Relaxed structures: NaSbF4

In NaSbF4, every Sb atom was replaced by P, As or Bi. Each began in the structure of NaSbF4, and the atoms and the lattice relaxed within its symmetry.

NaSbF4 (R-3m), unstable to distortion according to a learned potential, relaxed in r2SCAN (VASP):
{"group": "R-3m", "cell": {"a": 3.996, "c": 18.271}, "sites": [["F", "6c", 0, 0, 0.1359], ["F", "6c", 0, 0, 0.3829], ["Na", "3a", 0, 0, 0], ["Sb", "3b", 0, 0, 0.5]]}

NaSbF4 (R-3m), unstable to distortion according to a learned potential, relaxed in LDA (VASP):
{"group": "R-3m", "cell": {"a": 3.943, "c": 17.888}, "sites": [["F", "6c", 0, 0, 0.1353], ["F", "6c", 0, 0, 0.3811], ["Na", "3a", 0, 0, 0], ["Sb", "3b", 0, 0, 0.5]]}

NaSbF4 (R-3m), unstable to distortion according to a learned potential, relaxed in PBE (GPAW):
{"group": "R-3m", "cell": {"a": 4.056, "c": 18.647}, "sites": [["F", "6c", 0, 0, 0.1369], ["F", "6c", 0, 0, 0.3843], ["Na", "3a", 0, 0, 0], ["Sb", "3b", 0, 0, 0.5]]}

NaPF4 (R-3m), unstable to distortion according to a learned potential, relaxed in LDA (VASP):
{"group": "R-3m", "cell": {"a": 3.754, "c": 16.578}, "sites": [["F", "6c", 0, 0, 0.1404], ["F", "6c", 0, 0, 0.3884], ["Na", "3a", 0, 0, 0], ["P", "3b", 0, 0, 0.5]]}

NaPF4 (R-3m), unstable to distortion according to a learned potential, relaxed in PBE (GPAW):
{"group": "R-3m", "cell": {"a": 3.878, "c": 17.035}, "sites": [["F", "6c", 0, 0, 0.1415], ["F", "6c", 0, 0, 0.3907], ["Na", "3a", 0, 0, 0], ["P", "3b", 0, 0, 0.5]]}

NaAsF4 (R-3m), unstable to distortion according to a learned potential, relaxed in r2SCAN (VASP):
{"group": "R-3m", "cell": {"a": 3.83, "c": 17.617}, "sites": [["As", "3b", 0, 0, 0.5], ["F", "6c", 0, 0, 0.1388], ["F", "6c", 0, 0, 0.3873], ["Na", "3a", 0, 0, 0]]}

NaAsF4 (R-3m), unstable to distortion according to a learned potential, relaxed in LDA (VASP):
{"group": "R-3m", "cell": {"a": 3.773, "c": 17.349}, "sites": [["As", "3b", 0, 0, 0.5], ["F", "6c", 0, 0, 0.1383], ["F", "6c", 0, 0, 0.386], ["Na", "3a", 0, 0, 0]]}

NaAsF4 (R-3m), unstable to distortion according to a learned potential, relaxed in PBE (GPAW):
{"group": "R-3m", "cell": {"a": 3.883, "c": 17.981}, "sites": [["As", "3b", 0, 0, 0.5], ["F", "6c", 0, 0, 0.1397], ["F", "6c", 0, 0, 0.3885], ["Na", "3a", 0, 0, 0]]}

NaBiF4 (R-3m), relaxed in PBE (GPAW):
{"group": "R-3m", "cell": {"a": 4.109, "c": 19.084}, "sites": [["Bi", "3b", 0, 0, 0.5], ["F", "6c", 0, 0, 0.1365], ["F", "6c", 0, 0, 0.3825], ["Na", "3a", 0, 0, 0]]}

NaAsF4 (R-3m), held on the lattice of NaSbF4, relaxed in r2SCAN (VASP):
{"group": "R-3m", "cell": {"a": 3.996, "c": 18.269}, "sites": [["As", "3b", 0, 0, 0.5], ["F", "6c", 0, 0, 0.1429], ["F", "6c", 0, 0, 0.3915], ["Na", "3a", 0, 0, 0]]}

NaAsF4 (R-3m), held on the lattice of NaSbF4, relaxed in LDA (VASP):
{"group": "R-3m", "cell": {"a": 3.944, "c": 17.888}, "sites": [["As", "3b", 0, 0, 0.5], ["F", "6c", 0, 0, 0.1429], ["F", "6c", 0, 0, 0.3897], ["Na", "3a", 0, 0, 0]]}

NaAsF4 (R-3m), held on the lattice of NaSbF4, relaxed in PBE (GPAW):
{"group": "R-3m", "cell": {"a": 4.055, "c": 18.643}, "sites": [["As", "3b", 0, 0, 0.5], ["F", "6c", 0, 0, 0.1438], ["F", "6c", 0, 0, 0.3926], ["Na", "3a", 0, 0, 0]]}
